Orthorhombic Ir6ZnAl5 from first principles

The starting structure is a calculated one from the Alexandria database (agm006138082).

Method
The geometry is from r2SCAN (VASP, 520 eV cutoff) under symmetry constraints. Values from PBEsol (VASP) and the machine-learned potential PET-MAD-S 1.6 follow a separate relaxation.

Computing times, on virtual CPUs of a shared Intel Xeon server
Method | k-points | One run
r2SCAN (VASP) | 7×7×5 | not given
r2SCAN (GPAW) | 7×7×5 | 6.8 min on 8 CPUs
PBEsol (VASP) | 7×7×5 | not given
MS-B86bl (VASP) | 7×7×5 | not given
HSE06 (VASP) | 8×8×6 | not given
PET-MAD-S 1.6 | n/a | under 1 s on 1 CPU
One run is the wall time to compute the 12-atom cell from scratch, at fixed geometry with those k-points, plus any analysis of its bands, orbitals and charges, which differs between methods. HSE06 (VASP) takes its exact exchange from every second k-point along each axis.

The density of states is a broadened average over interpolated bands, and can be 20% or more from the value at the Fermi level itself.

Structure
data_Ir6ZnAl5
_symmetry_space_group_name_H-M 'Cmmm'
_symmetry_Int_Tables_number 65
_cell_length_a 4.233
_cell_length_b 12.705
_cell_length_c 5.99
_cell_angle_alpha 90
_cell_angle_beta 90
_cell_angle_gamma 90
loop_
_atom_site_label
_atom_site_fract_x
_atom_site_fract_y
_atom_site_fract_z
Al1 0 0.5 0.5
Al2 0 0.1651 0
Al3 0 0.1669 0.5
Zn1 0 0.5 0
Ir1 0 0 0.2538
Ir2 0 0.3317 0.251

Properties
Property | r2SCAN | PBEsol | PET-MAD-S 1.6
Formation energy (eV/atom) | −0.973 | −0.856 | −0.936
Volume per atom (Å³) | 13.42 | 13.35 | 13.44
Bulk modulus (GPa) | n/a | n/a | 217
Density of states within 0.4 eV of E_F (states/eV per atom) | 0.12 | 0.14 | n/a

It has no band gap in r2SCAN, and the states at the Fermi level are mainly Ir d. It has none in HSE06 either.

Stability
At 0 K, PET-MAD-S 1.6 finds no imaginary vibration at the zone centre.